Relaxed structures: TaVO5

In TaVO5, one V atom in 4 was replaced by Zn or Pd. All runs used one cell of 28 atoms, in which the atoms and the lattice relaxed.

Zn substituting for V in TaVO5 (Pnma), 1 in 4, spin-polarized, relaxed in r2SCAN:
28
Lattice="0 5.5714 0 -0.1675 0 7.0173 12.0608 0 -0.2875" pbc="T T T"
O 11.961 2.805 -0.184
O 11.961 5.553 -0.184
V 7.964 4.179 0.016
O 2.282 1.393 0.363
O 5.365 1.393 0.889
O 7.719 2.809 0.964
O 7.719 5.548 0.964
Ta 0.657 1.393 1.16
O 10.951 1.393 1.997
Ta 6.749 1.393 2.061
O 1.273 2.803 2.575
O 1.273 5.554 2.575
O 6.015 0.016 3.245
O 8.46 1.393 3.201
O 6.015 2.769 3.245
V 1.707 4.179 3.428
V 10.136 1.393 3.461
O 3.482 4.179 3.633
Ta 5.356 4.179 4.255
O 10.584 2.793 4.351
O 10.584 5.564 4.351
O 0.911 4.179 4.94
O 4.284 2.924 5.591
Ta 11.217 4.179 5.64
O 4.284 5.433 5.591
O 6.643 4.179 5.708
O 9.372 4.179 6.408
Zn 3.808 1.393 6.67

Zn substituting for V in TaVO5 (Pnma), 1 in 4, spin-polarized, relaxed in PBEsol:
28
Lattice="0 5.5657 0 -0.1437 0 7.026 12.083 0 -0.2464" pbc="T T T"
O 12.008 2.8 -0.162
O 12.008 5.549 -0.162
V 7.977 4.174 0.077
O 2.322 1.391 0.344
O 5.34 1.391 0.945
O 7.691 2.803 0.999
O 7.691 5.545 0.999
Ta 0.695 1.391 1.14
Ta 6.728 1.391 2.136
O 11.048 1.391 2.073
O 1.33 2.797 2.54
O 1.33 5.551 2.54
O 8.494 1.391 3.174
O 6.028 0.008 3.296
O 6.028 2.774 3.296
V 1.722 4.174 3.416
V 10.162 1.391 3.502
O 3.484 4.174 3.672
O 10.568 2.789 4.415
Ta 5.374 4.174 4.375
O 10.568 5.56 4.415
O 0.869 4.174 4.891
O 4.31 2.894 5.558
O 4.31 5.455 5.558
O 6.735 4.174 5.737
Ta 11.231 4.174 5.697
O 9.437 4.174 6.522
Zn 3.886 1.391 6.646

Pd substituting for V in TaVO5 (Pnma), 1 in 4, spin-polarized, relaxed in r2SCAN:
28
Lattice="0 5.6339 0 0.1451 0 6.6968 12.0644 0 0.2498" pbc="T T T"
V 7.924 4.225 0.437
Ta 0.772 1.408 0.916
O 5.471 1.408 1.196
O 7.646 2.855 1.383
O 7.646 5.595 1.383
O 1.752 0.01 2.067
O 1.752 2.807 2.067
O 11.242 1.408 2.342
Ta 6.828 1.408 2.547
V 2.042 4.225 2.984
O 8.567 1.408 3.449
O 3.655 4.225 3.59
O 6.015 0.069 3.68
V 10.27 1.408 3.747
O 6.015 2.748 3.68
O 0.965 4.225 4.305
O 10.654 0.01 4.599
O 10.654 2.807 4.599
Ta 5.357 4.225 4.653
O 7.035 4.225 5.767
Ta 11.472 4.225 5.809
O 4.447 3.16 6.123
O 4.447 5.291 6.123
O 2.37 1.408 6.298
Pd 4.192 1.408 6.695
O 9.733 4.225 6.697
O 12.183 2.835 6.879
O 12.183 5.616 6.879

Pd substituting for V in TaVO5 (Pnma), 1 in 4, spin-polarized, relaxed in PBEsol:
28
Lattice="0 5.6258 0 0.1382 0 6.7109 12.076 0 0.2375" pbc="T T T"
V 7.928 4.219 0.423
Ta 0.777 1.406 0.924
O 5.488 1.406 1.18
O 7.65 2.851 1.373
O 7.65 5.587 1.373
O 1.741 0.009 2.083
O 1.741 2.804 2.083
O 11.263 1.406 2.344
Ta 6.837 1.406 2.534
V 2.031 4.219 3.001
O 8.581 1.406 3.423
O 3.647 4.219 3.609
O 6.019 0.067 3.673
V 10.281 1.406 3.741
O 6.019 2.746 3.673
O 0.953 4.219 4.322
O 10.658 0.009 4.6
O 10.658 2.804 4.6
Ta 5.355 4.219 4.651
O 7.026 4.219 5.771
Ta 11.472 4.219 5.809
O 4.452 3.151 6.124
O 4.452 5.287 6.124
O 2.373 1.406 6.337
Pd 4.198 1.406 6.701
O 9.728 4.219 6.689
O 12.186 2.83 6.885
O 12.186 5.609 6.885
